Tetragonal Nb2RuPt from first principles

Nb2RuPt was built from Nb2RuCu (P4/mmm; itself made from RuAl by substitution) by replacing Cu by Pt.

We optimised the atoms and lattice with plane-wave r2SCAN in VASP, keeping the symmetry. For comparison we relaxed it with PBEsol (GPAW) and the machine-learned potential MACE-MPA-0.

Computing times, on virtual CPUs of a shared Intel Xeon server
Method | k-points | One run
r2SCAN (VASP) | 13×13×6 | not given
r2SCAN (GPAW) | 13×13×6 | 1.9 min on 4 CPUs
PBEsol (GPAW) | 13×13×6 | 74 s on 2 CPUs
r2SCAN+rVV10 (VASP) | 13×13×6 | not given
MACE-MPA-0 | n/a | under 1 s on 1 CPU
One run is the wall time to compute the 4-atom cell from scratch, at fixed geometry with those k-points, plus any analysis of its bands, orbitals and charges, which differs between methods.

The Fermi velocity is from interpolated bands, which at times puts it 10 to 20% too low. The density of states is a broadened average over interpolated bands, and can be 20% or more from the value at the Fermi level itself.

Property | r2SCAN | PBEsol | MACE-MPA-0
Formation energy (eV/atom) | −0.440 | −0.399 | −0.372
Volume per atom (Å³) | 16.02 | 15.65 | 16.55
Bulk modulus (GPa) | n/a | n/a | 197
Density of states at E_F (states/eV per atom) | 0.76 | 0.77 | n/a
Mean Fermi velocity (10⁵ m/s) | 4.5 | 4.6 | n/a

It has no band gap in r2SCAN, and the states at the Fermi level are mainly Nb d and Ru d.

At 0 K, MACE-MPA-0 finds no imaginary vibration in a supercell of 64 atoms.

data_Nb2RuPt
_symmetry_space_group_name_H-M 'P4/mmm'
_symmetry_Int_Tables_number 123
_cell_length_a 2.878
_cell_length_b 2.878
_cell_length_c 7.734
_cell_angle_alpha 90
_cell_angle_beta 90
_cell_angle_gamma 90
loop_
_atom_site_label
_atom_site_fract_x
_atom_site_fract_y
_atom_site_fract_z
Pt1 0.5 0.5 0.5
Nb1 0 0 0.2358
Ru1 0.5 0.5 0